Crystal record: CuZn2AlSe4 (I-42m)

The starting structure is that of CuZn2GaS4 (I-42m), with Ga replaced by Al and S replaced by Se.

How was it computed?
PBE: plane-wave DFT (VASP), gave the structure
PET-OMat-S: machine-learned potential, relaxed for itself
r2SCAN: meta-GGA DFT (VASP), at the PBE geometry

Computing times, on virtual CPUs of a shared server
Method | k-points | One run
PBE (VASP) | 6×6×6 | 2.8 min on 1 CPU
r2SCAN (VASP) | 6×6×6 | 8.9 min on 2 CPUs
PET-OMat-S | n/a | under 1 s on 1 CPU
One run is the wall time to compute the 8-atom cell from scratch, at fixed geometry with those k-points, plus any analysis of its bands, orbitals and charges, which differs between methods.

Where are the atoms?
The crystal is tetragonal (I-42m). Its primitive cell in JSON:
{"lattice_angstrom": [[-2.848, 2.848, 5.6608], [2.848, -2.848, 5.6608], [2.848, 2.848, -5.6608]], "species": ["Al", "Cu", "Zn", "Zn", "Se", "Se", "Se", "Se"], "fractional": [[0.0, 0.0, 0.0], [0.5, 0.5, 0.0], [0.75, 0.25, 0.5], [0.25, 0.75, 0.5], [0.6299, 0.6299, 0.5024], [0.3701, 0.8726, 0.0], [0.1274, 0.1274, 0.4976], [0.8726, 0.3701, 0.0]]}

What does the calculation predict?
Property | Method and value
Band gap (eV) | PBE gives 0.82, r2SCAN gives 1.28
Formation energy (eV/atom) | PBE gives −0.670, PET-OMat-S gives −0.669
Volume per atom (Å³) | PBE gives 22.96, PET-OMat-S gives 22.88
Bulk modulus (GPa) | PET-OMat-S gives 60
Harmonic-mean electron mass (m_e) | r2SCAN gives 0.130
Harmonic-mean hole mass (m_e) | r2SCAN gives 0.42

In PBE the gap is direct; the valence edge is mainly Cu d and Se p; the conduction edge is mainly Se s and Zn s.

What is known of its stability?
At 0 K, PBE finds no imaginary vibration at the zone centre.